Relaxed structures: Mg3AuAg2

In Mg3AuAg2, every Au atom was replaced by Cu, Zn or Rh. Each began in the structure of Mg3AuAg2, and the atoms and the lattice relaxed within its symmetry.

Mg3AuAg2 (P4/mmm), relaxed in AM05 (Quantum ESPRESSO):
{"group": "P4/mmm", "cell": {"a": 3.305, "c": 9.649}, "sites": [["Ag", "2h", 0.5, 0.5, 0.1676], ["Au", "1d", 0.5, 0.5, 0.5], ["Mg", "1a", 0, 0, 0], ["Mg", "2g", 0, 0, 0.3374]]}

Mg3AuAg2 (P4/mmm), relaxed in r2SCAN+SOC (our DFT code):
{"group": "P4/mmm", "cell": {"a": 3.324, "c": 9.649}, "sites": [["Ag", "2h", 0.5, 0.5, 0.1683], ["Au", "1d", 0.5, 0.5, 0.5], ["Mg", "1a", 0, 0, 0], ["Mg", "2g", 0, 0, 0.3392]]}

Mg3AuAg2 (P4/mmm), relaxed in MS-PBEl (VASP):
{"group": "P4/mmm", "cell": {"a": 3.33, "c": 9.698}, "sites": [["Ag", "2h", 0.5, 0.5, 0.1681], ["Au", "1d", 0.5, 0.5, 0.5], ["Mg", "1a", 0, 0, 0], ["Mg", "2g", 0, 0, 0.3387]]}

Mg3AuAg2 (P4/mmm), relaxed in HSE06 (our DFT code):
{"group": "P4/mmm", "cell": {"a": 3.317, "c": 9.94}, "sites": [["Ag", "2h", 0.5, 0.5, 0.1688], ["Au", "1d", 0.5, 0.5, 0.5], ["Mg", "1a", 0, 0, 0], ["Mg", "2g", 0, 0, 0.3397]]}

Mg3AuAg2 (P4/mmm), relaxed in vdW-DF (SIESTA):
{"group": "P4/mmm", "cell": {"a": 3.376, "c": 10.042}, "sites": [["Ag", "2h", 0.5, 0.5, 0.1673], ["Au", "1d", 0.5, 0.5, 0.5], ["Mg", "1a", 0, 0, 0], ["Mg", "2g", 0, 0, 0.3386]]}

Mg3CuAg2 (P4/mmm), relaxed in PBEsol (our DFT code):
{"group": "P4/mmm", "cell": {"a": 3.198, "c": 9.879}, "sites": [["Ag", "2h", 0.5, 0.5, 0.1741], ["Cu", "1d", 0.5, 0.5, 0.5], ["Mg", "1a", 0, 0, 0], ["Mg", "2g", 0, 0, 0.3468]]}

Mg3CuAg2 (P4/mmm), relaxed in r2SCAN+SOC (our DFT code):
{"group": "P4/mmm", "cell": {"a": 3.214, "c": 9.933}, "sites": [["Ag", "2h", 0.5, 0.5, 0.1744], ["Cu", "1d", 0.5, 0.5, 0.5], ["Mg", "1a", 0, 0, 0], ["Mg", "2g", 0, 0, 0.3475]]}

Mg3CuAg2 (P4/mmm), relaxed in MS-PBEl (VASP):
{"group": "P4/mmm", "cell": {"a": 3.225, "c": 9.946}, "sites": [["Ag", "2h", 0.5, 0.5, 0.1738], ["Cu", "1d", 0.5, 0.5, 0.5], ["Mg", "1a", 0, 0, 0], ["Mg", "2g", 0, 0, 0.346]]}

Mg3CuAg2 (P4/mmm), relaxed in HSE06 (our DFT code):
{"group": "P4/mmm", "cell": {"a": 3.225, "c": 10.165}, "sites": [["Ag", "2h", 0.5, 0.5, 0.1749], ["Cu", "1d", 0.5, 0.5, 0.5], ["Mg", "1a", 0, 0, 0], ["Mg", "2g", 0, 0, 0.3481]]}

Mg3CuAg2 (P4/mmm), relaxed in vdW-DF (SIESTA):
{"group": "P4/mmm", "cell": {"a": 3.295, "c": 10.094}, "sites": [["Ag", "2h", 0.5, 0.5, 0.174], ["Cu", "1d", 0.5, 0.5, 0.5], ["Mg", "1a", 0, 0, 0], ["Mg", "2g", 0, 0, 0.3472]]}

Mg3ZnAg2 (P4/mmm), relaxed in PBEsol (our DFT code):
{"group": "P4/mmm", "cell": {"a": 3.282, "c": 9.77}, "sites": [["Ag", "2h", 0.5, 0.5, 0.1681], ["Mg", "1a", 0, 0, 0], ["Mg", "2g", 0, 0, 0.3342], ["Zn", "1d", 0.5, 0.5, 0.5]]}

Mg3ZnAg2 (P4/mmm), relaxed in r2SCAN+SOC (our DFT code):
{"group": "P4/mmm", "cell": {"a": 3.293, "c": 9.844}, "sites": [["Ag", "2h", 0.5, 0.5, 0.1686], ["Mg", "1a", 0, 0, 0], ["Mg", "2g", 0, 0, 0.3351], ["Zn", "1d", 0.5, 0.5, 0.5]]}

Mg3ZnAg2 (P4/mmm), relaxed in MS-PBEl (VASP):
{"group": "P4/mmm", "cell": {"a": 3.312, "c": 9.884}, "sites": [["Ag", "2h", 0.5, 0.5, 0.168], ["Mg", "1a", 0, 0, 0], ["Mg", "2g", 0, 0, 0.3332], ["Zn", "1d", 0.5, 0.5, 0.5]]}

Mg3ZnAg2 (P4/mmm), relaxed in HSE06 (our DFT code):
{"group": "P4/mmm", "cell": {"a": 3.311, "c": 9.996}, "sites": [["Ag", "2h", 0.5, 0.5, 0.1683], ["Mg", "1a", 0, 0, 0], ["Mg", "2g", 0, 0, 0.3348], ["Zn", "1d", 0.5, 0.5, 0.5]]}

Mg3ZnAg2 (P4/mmm), relaxed in vdW-DF (SIESTA):
{"group": "P4/mmm", "cell": {"a": 3.405, "c": 9.85}, "sites": [["Ag", "2h", 0.5, 0.5, 0.1696], ["Mg", "1a", 0, 0, 0], ["Mg", "2g", 0, 0, 0.3357], ["Zn", "1d", 0.5, 0.5, 0.5]]}

Mg3RhAg2 (P4/mmm), relaxed in PBEsol (our DFT code):
{"group": "P4/mmm", "cell": {"a": 3.139, "c": 10.145}, "sites": [["Ag", "2h", 0.5, 0.5, 0.1794], ["Mg", "1a", 0, 0, 0], ["Mg", "2g", 0, 0, 0.3551], ["Rh", "1d", 0.5, 0.5, 0.5]]}

Mg3RhAg2 (P4/mmm), relaxed in AM05 (Quantum ESPRESSO):
{"group": "P4/mmm", "cell": {"a": 3.142, "c": 10.134}, "sites": [["Ag", "2h", 0.5, 0.5, 0.1795], ["Mg", "1a", 0, 0, 0], ["Mg", "2g", 0, 0, 0.3548], ["Rh", "1d", 0.5, 0.5, 0.5]]}

Mg3RhAg2 (P4/mmm), relaxed in r2SCAN+SOC (our DFT code):
{"group": "P4/mmm", "cell": {"a": 3.153, "c": 10.212}, "sites": [["Ag", "2h", 0.5, 0.5, 0.18], ["Mg", "1a", 0, 0, 0], ["Mg", "2g", 0, 0, 0.3563], ["Rh", "1d", 0.5, 0.5, 0.5]]}

Mg3RhAg2 (P4/mmm), relaxed in MS-PBEl (VASP):
{"group": "P4/mmm", "cell": {"a": 3.166, "c": 10.21}, "sites": [["Ag", "2h", 0.5, 0.5, 0.1795], ["Mg", "1a", 0, 0, 0], ["Mg", "2g", 0, 0, 0.3548], ["Rh", "1d", 0.5, 0.5, 0.5]]}

Mg3RhAg2 (P4/mmm), relaxed in HSE06 (our DFT code):
{"group": "P4/mmm", "cell": {"a": 3.162, "c": 10.301}, "sites": [["Ag", "2h", 0.5, 0.5, 0.1817], ["Mg", "1a", 0, 0, 0], ["Mg", "2g", 0, 0, 0.3591], ["Rh", "1d", 0.5, 0.5, 0.5]]}

Mg3RhAg2 (P4/mmm), relaxed in vdW-DF (SIESTA):
{"group": "P4/mmm", "cell": {"a": 3.244, "c": 10.333}, "sites": [["Ag", "2h", 0.5, 0.5, 0.1773], ["Mg", "1a", 0, 0, 0], ["Mg", "2g", 0, 0, 0.3555], ["Rh", "1d", 0.5, 0.5, 0.5]]}

Mg3CuAg2 (P4/mmm), held on the lattice of Mg3AuAg2, relaxed in r2SCAN (our DFT code):
{"group": "P4/mmm", "cell": {"a": 3.326, "c": 9.675}, "sites": [["Ag", "2h", 0.5, 0.5, 0.1733], ["Cu", "1d", 0.5, 0.5, 0.5], ["Mg", "1a", 0, 0, 0], ["Mg", "2g", 0, 0, 0.3451]]}

Mg3CuAg2 (P4/mmm), held on the lattice of Mg3AuAg2, relaxed in PBEsol (our DFT code):
{"group": "P4/mmm", "cell": {"a": 3.307, "c": 9.625}, "sites": [["Ag", "2h", 0.5, 0.5, 0.1732], ["Cu", "1d", 0.5, 0.5, 0.5], ["Mg", "1a", 0, 0, 0], ["Mg", "2g", 0, 0, 0.3445]]}

Mg3CuAg2 (P4/mmm), held on the lattice of Mg3AuAg2, relaxed in r2SCAN+SOC (our DFT code):
{"group": "P4/mmm", "cell": {"a": 3.324, "c": 9.652}, "sites": [["Ag", "2h", 0.5, 0.5, 0.1733], ["Cu", "1d", 0.5, 0.5, 0.5], ["Mg", "1a", 0, 0, 0], ["Mg", "2g", 0, 0, 0.3449]]}

Mg3CuAg2 (P4/mmm), held on the lattice of Mg3AuAg2, relaxed in MS-PBEl (VASP):
{"group": "P4/mmm", "cell": {"a": 3.33, "c": 9.695}, "sites": [["Ag", "2h", 0.5, 0.5, 0.173], ["Cu", "1d", 0.5, 0.5, 0.5], ["Mg", "1a", 0, 0, 0], ["Mg", "2g", 0, 0, 0.3438]]}

Mg3CuAg2 (P4/mmm), held on the lattice of Mg3AuAg2, relaxed in HSE06 (our DFT code):
{"group": "P4/mmm", "cell": {"a": 3.317, "c": 9.941}, "sites": [["Ag", "2h", 0.5, 0.5, 0.1741], ["Cu", "1d", 0.5, 0.5, 0.5], ["Mg", "1a", 0, 0, 0], ["Mg", "2g", 0, 0, 0.346]]}

Mg3CuAg2 (P4/mmm), held on the lattice of Mg3AuAg2, relaxed in vdW-DF (SIESTA):
{"group": "P4/mmm", "cell": {"a": 3.376, "c": 10.044}, "sites": [["Ag", "2h", 0.5, 0.5, 0.1738], ["Cu", "1d", 0.5, 0.5, 0.5], ["Mg", "1a", 0, 0, 0], ["Mg", "2g", 0, 0, 0.3461]]}
